Crystal record: Nb4W8TaMo (Amm2)

This crystal was built from Nb2W4Mo (Fmm2; itself made from W by substitution) by replacing 50% of the Mo by Ta in an ordered pattern.

How was it computed?
PBE: plane-wave DFT (VASP), gave the structure
PET-OMat-S: machine-learned potential, relaxed for itself

Computing times, on virtual CPUs of a shared server
Method | k-points | One run
PBE (VASP) | 9×7×7 | 3.2 min on 12 CPUs
SCAN (VASP) | 9×7×7 | 31 min on 12 CPUs
PET-OMat-S | n/a | under 1 s on 1 CPU
One run is the wall time to compute the 14-atom cell from scratch, at fixed geometry with those k-points, plus any analysis of its bands, orbitals and charges, which differs between methods.

The density of states is a broadened average over interpolated bands, and can be 20% or more from the value at the Fermi level itself.

Where are the atoms?
The crystal is orthorhombic (Amm2). Its primitive cell in POSCAR format:
Nb4W8TaMo
1.0
-3.2181 0 0
0 4.5441 0
0 -2.2721 -16.0015
Nb Ta Mo W
4 1 1 8
Direct
0.5 0.3556 0.7112
0 0.8573 0.7145
0 0.1425 0.2851
0.5 0.6428 0.2855
0 0.4304 0.8607
0.5 0.9307 0.8613
0 0.0004 0.0007
0.5 0.5017 0.0034
0 0.2841 0.5681
0.5 0.784 0.5681
0.5 0.215 0.4301
0 0.7151 0.4302
0.5 0.0703 0.1407
0 0.5702 0.1403

What does the calculation predict?
Formation energy (eV/atom): PBE gives −0.068, PET-OMat-S gives −0.055
Volume per atom (Å³): PBE gives 16.71, PET-OMat-S gives 16.80
Bulk modulus (GPa): PET-OMat-S gives 246
Density of states within 0.4 eV of E_F (states/eV per atom): PBE gives 0.52

It has no band gap in PBE, and the states at the Fermi level are mainly W d and Nb d.

What is known of its stability?
At 0 K, PET-OMat-S finds no imaginary vibration in a supercell of 56 atoms. Its PBE energy of mixing from Nb2W4Mo and Nb2W4Ta in the Fmm2 structure is −18 meV/atom.